Computed properties of Hf4SSe7 (P3m1)

This crystal was modelled from Sn4SSe7 (P3m1; itself made from SnSe2 by substitution) by replacing Sn by Hf.

The geometry is from rev-vdW-DF2 (VASP, 500 eV cutoff) under symmetry constraints. Single-point runs followed with rSCAN (GPAW).

Computing times, on virtual CPUs of a shared server
Method | k-points | One run
rev-vdW-DF2 (VASP) | 10×10×2 | not given
rSCAN (GPAW) | 10×10×2 | 27 min on 8 CPUs
One run is the wall time to compute the 12-atom cell from scratch, at fixed geometry with those k-points, plus any analysis of its bands, orbitals and charges, which differs between methods.

The formation energy's elemental references include the S8 molecule.

Trigonal, P3m1 (No. 156), with a = 3.720 Å, c = 24.517 Å
S 1c (2/3, 1/3, 0.1890)
Se 1b (1/3, 2/3, 0.8153), 1c (2/3, 1/3, 0.9378), 1b (1/3, 2/3, 0.5633), 1c (2/3, 1/3, 0.6857), 1b (1/3, 2/3, 0.3110), 1c (2/3, 1/3, 0.4337), 1b (1/3, 2/3, 0.0674)
Hf 1a (0, 0, 0.0026), 1a (0, 0, 0.7505), 1a (0, 0, 0.4985), 1a (0, 0, 0.2452)

Property | rev-vdW-DF2 | rSCAN
Band gap (eV) | 0.32 | 0.66
Formation energy (eV/atom) | −1.395 | n/a
Volume per atom (Å³) | 24.48 | n/a
Harmonic-mean electron mass (m_e) | 0.431 | n/a
Harmonic-mean hole mass (m_e) | 0.26 | n/a

In rev-vdW-DF2 the gap is indirect; the valence edge is mainly Se p; the conduction edge is mainly Hf d.